Crystal record: ScFe2AlO6 (P4/mmm)

ScFe2AlO6 was derived from BiFe2AlO6 (P2/m; itself made from BiFeO3 by substitution) by replacing Bi by Sc.

VASP relaxed the cell in r2SCAN, with PBE PAW potentials (O, Al, Sc_sv, Fe), a 520 eV cutoff, Gaussian smearing of 0.1 eV. That geometry also served for the hybrid HSEsol (VASP). A copy was also relaxed with PBEsol (VASP) and the machine-learned potential SevenNet-l3i5.

Computing times, on virtual CPUs of a shared Intel Xeon server
Method | k-points | One run
r2SCAN (VASP) | 8×6×6 | not given
PBEsol (VASP) | 8×6×6 | not given
HSEsol (VASP) | 5×3×3 | not given
SevenNet-l3i5 | n/a | under 1 s on 1 CPU
PBEsol+DMFT (w2dynamics) | 12×8×8 | 7.9 min on 8 CPUs
One run is the wall time to compute the 10-atom cell from scratch, at fixed geometry with those k-points, plus any analysis of its bands, orbitals and charges, which differs between methods. DMFT's k-points and times are for primitive cells, which can have fewer atoms, and one run covers its bands and all the iterations of its loop.

A machine-learned potential finds that this structure, once disturbed, distorts and gains at least 818 meV per atom. r2SCAN tends to overstate a metal's moments. HSEsol is HSE06's screened hybrid on PBEsol in place of PBE. The density of states is a broadened average over interpolated bands, and can be 20% or more from the value at the Fermi level itself. The spins were started parallel, and another order may lie lower.

The crystal is tetragonal (P4/mmm). Its primitive cell in POSCAR format:
ScFe2AlO6
1.0
3.7044 0 0.0183
0 5.2677 0
-0.0261 0 5.2676
O Al Fe Sc
6 1 2 1
Direct
0 0 0.5
0.5 0.2598 0.7402
0.5 0.7402 0.7402
0 0.5 0
0.5 0.7402 0.2598
0.5 0.2598 0.2598
0 0 0
0.5 0 0.5
0.5 0.5 0
0 0.5 0.5

At 0 K, SevenNet-l3i5 finds it unstable, with imaginary vibration at the zone centre (down to 334i cm⁻¹).

Property | Method and value
Formation energy (eV/atom) | r2SCAN gives −1.595, PBEsol gives −1.524
Spin moment per atom (μB) | r2SCAN gives 0.62, HSEsol gives 0.80, PBEsol gives 0.48
Volume per atom (Å³) | r2SCAN gives 10.28, PBEsol gives 9.87, SevenNet-l3i5 gives 11.18
Density of states at E_F (states/eV per atom) | r2SCAN gives 0.36, PBEsol gives 0.47

It has no band gap in r2SCAN, and the states at the Fermi level are mainly Fe d. The hybrid HSE06 in the program VASP has no result, as it failed a test of convergence. Dynamical mean-field theory (PBEsol+DMFT in w2dynamics; U = 7.2 eV and J = 0.82 eV on Fe d; a static U of 8 eV on O p) describes the paramagnet at 600 K. Such results depend on U and J, and some true Mott insulators stay metals. The paramagnet is a bad metal, in which d electrons of Fe scatter too strongly to form quasiparticles, so it has no mass enhancement. It has unscreened d moments of up to 3.8 μB.